Hg3Zn5S7Se (P3m1)

The starting structure is that of ZnS (P6_3mc), with 1/8 of the S replaced by Se and 3/8 of the Zn replaced by Hg in one ordered arrangement.

VASP relaxed the cell in r2SCAN, with PBE PAW potentials (S, Zn, Se, Hg), a 450 eV cutoff, Gaussian smearing of 0.02 eV. That geometry also served for the hybrid PBE0@PBE (GPAW). A copy was also relaxed with PBEsol (VASP).

Computing times, on virtual CPUs of a shared Intel Xeon server
Method | k-points | One run
r2SCAN (VASP) | 7×7×1 | not given
r2SCAN (GPAW) | 7×7×1 | 20 min on 8 CPUs
PBEsol (VASP) | 7×7×1 | not given
MS2 (GPAW) | 7×7×1 | 21 min on 8 CPUs
PBE0@PBE (GPAW) | 4×4×1 | 4.4 min on 6 CPUs
One run is the wall time to compute the 16-atom cell from scratch, at fixed geometry with those k-points, plus any analysis of its bands, orbitals and charges, which differs between methods.

Spin-orbit coupling is left out of the properties listed below, though the crystal holds Hg. The formation energy's elemental references include the S8 molecule.

Property | Method and value
Band gap (eV) | r2SCAN gives 0.63, PBE0@PBE gives 1.89, PBEsol gives 0.27
Formation energy (eV/atom) | r2SCAN gives −0.640, PBEsol gives −0.528
Volume per atom (Å³) | r2SCAN gives 22.27, PBEsol gives 21.85
Harmonic-mean electron mass (m_e) | r2SCAN gives 0.128
Harmonic-mean hole mass (m_e) | r2SCAN gives 0.36

In r2SCAN the gap is direct; the conduction edge is mainly Hg s and S s.

At 0 K, PBEsol finds no imaginary vibration at the zone centre.

The crystal is trigonal (P3m1). Its primitive cell in extended XYZ format, in Å:
16
Lattice="3.9554 0 0 -1.9777 3.4255 0 0 0 26.2976" pbc="T T T"
S 0 0 12.554
S 1.978 1.142 5.873
S 0 2.284 9.504
S 0 2.284 2.264
S 1.978 1.142 18.658
S 0 2.284 21.682
S 0 2.284 15.601
Zn 0 0 10.221
Zn 0 2.284 26.254
Zn 1.978 1.142 16.33
Zn 0 2.284 19.369
Zn 0 2.284 13.276
Se 0 0 25.404
Hg 1.978 1.142 3.359
Hg 0 2.284 6.976
Hg 0 0 22.778